Relaxed structures: KAsSeO6

Films of KAsSeO6 with (11-20) faces were cut to different thicknesses. Each has the bulk's composition, and bare surfaces. The in-plane lattice was held at the bulk's, and all atoms relaxed.

KAsSeO6 (P312), relaxed in PBEsol (VASP):
{"group": "P312", "cell": {"a": 4.849, "c": 6.06}, "sites": [["As", "1d", "1/3", "2/3", 0.5], ["K", "1a", 0, 0, 0], ["O", "6l", 0.3834, 0.0052, 0.3274], ["Se", "1f", "2/3", "1/3", 0.5]]}

The (11-20) surface of KAsSeO6 (P312), 4.8 Å film, relaxed in HSE06 (VASP):
18
Lattice="6.1211 0 0 0 8.321 0 0 0 17.3088" pbc="T T F"
O 1.474 2.264 6.586
K 5.808 4.152 6.59
O 1.552 6.076 6.699
O 3.343 8.303 7.317
As 2.228 1.369 7.713
O 3.878 2.421 7.838
Se 2.304 6.964 7.802
O 3.856 5.939 7.878
O 1.103 8.276 8.031
O 5.018 4.116 9.278
O 2.265 1.779 9.431
Se 3.817 2.804 9.507
O 2.243 6.582 9.47
As 3.893 5.53 9.596
O 2.778 4.142 9.992
O 4.569 1.916 10.61
O 4.647 6.425 10.723
K 0.313 8.312 10.719

The (11-20) surface of KAsSeO6 (P312), 4.8 Å film, relaxed in PBEsol (VASP):
18
Lattice="6.0597 0 0 0 8.3986 0 0 0 17.3088" pbc="T T F"
O 1.459 2.294 6.539
O 1.54 6.125 6.649
K 5.767 4.191 6.658
O 3.363 8.384 7.304
As 2.212 1.385 7.682
O 3.873 2.452 7.834
Se 2.285 7.026 7.774
O 3.855 5.979 7.877
O 1.057 8.355 7.984
O 5.002 4.156 9.325
O 2.204 1.78 9.432
Se 3.775 2.827 9.534
O 2.186 6.651 9.475
As 3.847 5.585 9.627
O 2.697 4.184 10.005
O 4.52 1.925 10.66
K 0.293 8.391 10.651
O 4.601 6.494 10.769

The (11-20) surface of KAsSeO6 (P312), 4.8 Å film, relaxed in r2SCAN (VASP):
18
Lattice="6.0712 0 0 0 8.3527 0 0 0 17.3088" pbc="T T F"
O 1.422 2.276 6.583
K 5.721 4.175 6.586
O 1.508 6.084 6.707
O 3.317 8.34 7.311
As 2.184 1.375 7.708
O 3.848 2.444 7.815
Se 2.268 6.987 7.807
O 3.838 5.95 7.872
O 1.051 8.309 8.03
O 5.02 4.133 9.278
O 2.233 1.774 9.436
Se 3.804 2.811 9.502
O 2.223 6.62 9.493
As 3.887 5.551 9.601
O 2.754 4.164 9.998
O 4.563 1.908 10.602
O 4.649 6.453 10.726
K 0.35 8.351 10.723

The (11-20) surface of KAsSeO6 (P312), 7.3 Å film, relaxed in HSE06 (VASP):
27
Lattice="6.1211 0 0 0 8.321 0 0 0 19.7333" pbc="T T F"
O 2.159 2.362 6.252
O 2.31 6.031 6.27
K 0.191 4.125 6.933
O 1.495 8.28 7.237
As 2.613 1.403 7.487
Se 2.655 6.966 7.528
O 3.822 8.315 7.54
O 3.894 2.529 8.308
O 3.915 5.868 8.29
O 1.911 1.589 9.126
O 1.871 6.684 9.064
O 1.991 4.121 9.371
Se 3.061 2.763 9.867
As 3.061 5.51 9.867
K 0 8.316 9.867
O 4.13 4.121 10.362
O 4.21 1.589 10.607
O 4.25 6.684 10.67
O 2.227 2.529 11.426
O 2.206 5.868 11.443
As 3.508 1.403 12.247
Se 3.466 6.966 12.206
O 2.3 8.315 12.193
O 4.626 8.28 12.496
K 5.93 4.125 12.801
O 3.962 2.362 13.481
O 3.811 6.031 13.464

The (11-20) surface of KAsSeO6 (P312), 7.3 Å film, relaxed in PBEsol (VASP):
27
Lattice="6.0597 0 0 0 8.3986 0 0 0 19.7333" pbc="T T F"
O 2.119 2.404 6.223
O 2.297 6.075 6.227
K 0.198 4.158 7.036
O 1.458 8.358 7.193
O 3.833 0.002 7.526
As 2.592 1.42 7.455
Se 2.641 7.029 7.494
O 3.895 2.556 8.291
O 3.923 5.917 8.281
O 1.863 1.597 9.113
O 1.824 6.743 9.052
O 1.939 4.162 9.362
Se 3.03 2.785 9.867
As 3.03 5.564 9.867
K 0 8.387 9.867
O 4.121 4.162 10.372
O 4.197 1.597 10.62
O 4.236 6.743 10.681
O 2.165 2.556 11.442
O 2.137 5.917 11.452
O 2.226 0.002 12.208
Se 3.419 7.029 12.239
As 3.468 1.42 12.279
O 4.602 8.358 12.54
K 5.861 4.158 12.697
O 3.94 2.404 13.511
O 3.763 6.075 13.507

The (11-20) surface of KAsSeO6 (P312), 7.3 Å film, relaxed in r2SCAN (VASP):
27
Lattice="6.0712 0 0 0 8.3527 0 0 0 19.7333" pbc="T T F"
O 2.145 2.395 6.245
O 2.323 6.039 6.244
K 0.136 4.135 7.06
O 1.487 8.313 7.197
O 3.834 0.003 7.549
As 2.606 1.412 7.466
Se 2.657 6.989 7.504
O 3.898 2.543 8.305
O 3.925 5.88 8.296
O 1.885 1.588 9.109
O 1.849 6.709 9.051
O 1.959 4.142 9.357
Se 3.036 2.771 9.867
As 3.036 5.533 9.867
K 0 8.34 9.867
O 4.112 4.142 10.376
O 4.187 1.588 10.624
O 4.222 6.709 10.683
O 2.173 2.543 11.429
O 2.146 5.88 11.437
O 2.237 0.003 12.185
Se 3.414 6.989 12.229
As 3.466 1.412 12.268
O 4.584 8.313 12.536
K 5.935 4.135 12.674
O 3.926 2.395 13.489
O 3.748 6.039 13.49

The (11-20) surface of KAsSeO6 (P312), 9.7 Å film, relaxed in HSE06 (VASP):
36
Lattice="6.1211 0 0 0 8.321 0 0 0 22.1578" pbc="T T F"
O 2.321 2.369 6.238
O 2.458 6.024 6.275
K 0.37 4.138 6.886
O 1.58 8.281 7.2
As 2.695 1.401 7.491
Se 2.728 6.968 7.544
O 3.892 8.317 7.568
O 3.998 2.469 8.374
O 4.001 5.928 8.364
O 1.866 6.652 9.024
O 1.915 1.625 9.082
O 2.076 4.128 9.28
K 5.955 8.314 9.647
Se 3.087 2.766 9.866
As 3.085 5.527 9.886
O 4.146 4.124 10.399
O 4.043 1.53 10.736
O 4.018 6.81 10.782
O 2.103 2.649 11.375
O 2.078 5.691 11.421
O 1.975 8.285 11.758
As 3.036 1.366 12.272
Se 3.034 6.927 12.292
K 0.167 4.154 12.511
O 4.045 8.288 12.878
O 4.255 2.491 13.134
O 4.206 5.786 13.076
O 2.12 1.767 13.794
O 2.123 6.63 13.784
Se 3.393 2.807 14.614
O 2.229 4.156 14.589
As 3.426 5.561 14.667
O 4.541 4.12 14.958
K 5.751 8.299 15.271
O 3.663 1.864 15.883
O 3.8 6.53 15.92

The (11-20) surface of KAsSeO6 (P312), 9.7 Å film, relaxed in PBEsol (VASP):
36
Lattice="6.0597 0 0 0 8.3986 0 0 0 22.1578" pbc="T T F"
O 2.282 2.419 6.207
O 2.432 6.065 6.224
K 0.353 4.165 6.992
O 1.542 8.362 7.146
O 3.903 0.003 7.536
As 2.676 1.419 7.452
Se 2.709 7.031 7.499
O 4.012 5.981 8.34
O 4.01 2.492 8.35
O 1.82 6.71 9.001
O 1.878 1.629 9.065
O 2.036 4.166 9.256
K 5.892 8.389 9.618
Se 3.071 2.789 9.857
As 3.062 5.579 9.871
O 4.148 4.169 10.399
O 4.041 1.539 10.744
O 4.005 6.878 10.775
O 2.054 2.679 11.383
O 2.019 5.739 11.414
O 1.912 8.368 11.759
As 2.998 1.38 12.287
Se 2.989 6.989 12.301
K 0.168 4.189 12.54
O 4.024 8.366 12.902
O 4.182 5.829 13.093
O 4.239 2.511 13.157
O 2.048 1.782 13.818
O 2.05 6.691 13.808
O 2.157 4.203 14.622
Se 3.351 2.831 14.659
As 3.383 5.618 14.706
O 4.518 4.163 15.011
K 5.707 8.365 15.165
O 3.628 1.865 15.934
O 3.778 6.618 15.951

The (11-20) surface of KAsSeO6 (P312), 9.7 Å film, relaxed in r2SCAN (VASP):
36
Lattice="6.0712 0 0 0 8.3527 0 0 0 22.1578" pbc="T T F"
O 2.306 2.412 6.238
O 2.456 6.028 6.249
K 0.285 4.139 7.039
O 1.572 8.318 7.16
As 2.692 1.411 7.469
Se 2.727 6.99 7.514
O 3.905 0.004 7.56
O 4.019 2.478 8.371
O 4.018 5.943 8.359
O 1.851 6.676 9.007
O 1.906 1.62 9.07
O 2.066 4.145 9.26
K 5.91 8.343 9.621
Se 3.085 2.774 9.864
As 3.076 5.549 9.877
O 4.147 4.149 10.412
O 4.036 1.528 10.753
O 4 6.842 10.78
O 2.071 2.666 11.378
O 2.035 5.705 11.405
O 1.924 8.325 11.746
As 2.995 1.373 12.281
Se 2.987 6.951 12.293
K 0.162 4.167 12.536
O 4.005 8.322 12.898
O 4.165 5.796 13.088
O 4.22 2.5 13.15
O 2.053 1.767 13.799
O 2.052 6.655 13.787
Se 3.345 2.814 14.644
O 2.166 4.18 14.598
As 3.379 5.587 14.688
O 4.499 4.141 14.998
K 5.786 8.315 15.118
O 3.615 1.852 15.909
O 3.765 6.588 15.919
